Relaxed structures: HgCdSeTe

Films of HgCdSeTe with (11-20) faces were cut to different thicknesses. Each has the bulk's composition, and bare surfaces. Indices refer to the conventional cell of the ordered crystal (R3m). The in-plane lattice was held at the bulk's, and all atoms relaxed.

The (11-20) surface of HgCdSeTe (R3m), 4.6 Å film, relaxed in PBE (GPAW):
8
Lattice="7.8641 0.0013 0 -2.6266 7.4189 0 0 0 15.2768" pbc="T T F"
Te 6.362 1.068 6.13
Se 1.134 4.774 6.425
Hg -1.106 3.599 7.301
Cd 1.462 7.254 7.255
Cd 2.776 3.544 8.022
Hg -2.419 7.309 7.976
Se 2.447 1.065 8.852
Te 5.049 4.777 9.147

The (11-20) surface of HgCdSeTe (R3m), 6.8 Å film, relaxed in PBE (GPAW):
12
Lattice="7.8641 0.0013 0 -2.6266 7.4189 0 0 0 17.5536" pbc="T T F"
Te 6.528 0.889 6.214
Se 1.331 4.711 6.462
Hg -0.996 3.563 6.915
Cd 1.42 7.273 7.049
Hg 7.578 0.199 8.777
Se 2.433 1.055 8.777
Cd 2.377 3.81 8.777
Te 5.093 4.732 8.777
Cd 1.42 7.273 10.505
Hg -0.996 3.563 10.638
Se 1.331 4.711 11.091
Te 6.528 0.889 11.34

The (11-20) surface of HgCdSeTe (R3m), 9.1 Å film, relaxed in PBE (GPAW):
16
Lattice="7.8641 0.0013 0 -2.6266 7.4189 0 0 0 19.8304" pbc="T T F"
Te 6.481 0.951 6.082
Se 1.29 4.703 6.493
Hg -1.027 3.541 7.079
Cd 1.515 7.239 7.173
Hg -0.021 0.066 8.378
Cd 2.44 3.749 8.675
Se 2.519 1.02 8.864
Te 5.135 4.701 8.966
Te 6.448 0.992 10.864
Se 1.206 4.729 10.967
Cd 3.753 0.04 11.155
Hg -1.335 3.775 11.453
Cd 2.828 3.53 12.657
Hg -2.34 7.251 12.751
Se 2.603 0.993 13.338
Te 5.168 4.661 13.748
